Trigonal CdHgZn2Te4 from first principles

The starting structure is that of ZnTe (F-43m), with 1/4 of the Zn replaced by Cd and 1/4 of the Zn replaced by Hg in one ordered arrangement.

PBEsol: plane-wave DFT (VASP), gave the structure
PET-OMAD-S: machine-learned potential, relaxed for itself

Computing times, on virtual CPUs of a shared server
Method | k-points | One run
PBEsol (VASP) | 7×7×7 | 3.1 min on 2 CPUs
PET-OMAD-S | n/a | under 1 s on 1 CPU
One run is the wall time to compute the 8-atom cell from scratch, at fixed geometry with those k-points, plus any analysis of its bands, orbitals and charges, which differs between methods.

Spin-orbit coupling is left out of the properties listed below, though the crystal holds Hg and Te.

Band gap (eV): PBEsol gives 0.21
Formation energy (eV/atom): PBEsol gives −0.309, PET-OMAD-S gives −0.311
Volume per atom (Å³): PBEsol gives 31.12, PET-OMAD-S gives 31.17
Bulk modulus (GPa): PET-OMAD-S gives 44

The PBEsol gap is so narrow that the bands may be crossed or inverted.

At 0 K, PET-OMAD-S finds no imaginary vibration in a supercell of 32 atoms.

The crystal is trigonal (R3m). Its primitive cell in JSON:
{"lattice_angstrom": [[2.221, -3.8468, 0.0], [-2.221, -3.8468, 0.0], [0.0, 2.5645, -14.5705]], "species": ["Zn", "Zn", "Cd", "Te", "Te", "Te", "Te", "Hg"], "fractional": [[0.6272, 0.6272, 0.8815], [0.3722, 0.3722, 0.1167], [0.8781, 0.8781, 0.6343], [0.9423, 0.9423, 0.8268], [0.1872, 0.1872, 0.5616], [0.4322, 0.4322, 0.2967], [0.6875, 0.6875, 0.0624], [0.1234, 0.1234, 0.3701]]}

Zn has 4 Te at 2.62 to 2.69 Å; Cd has 4 Te at 2.77 to 2.80 Å; Hg has 4 Te at 2.78 to 2.79 Å.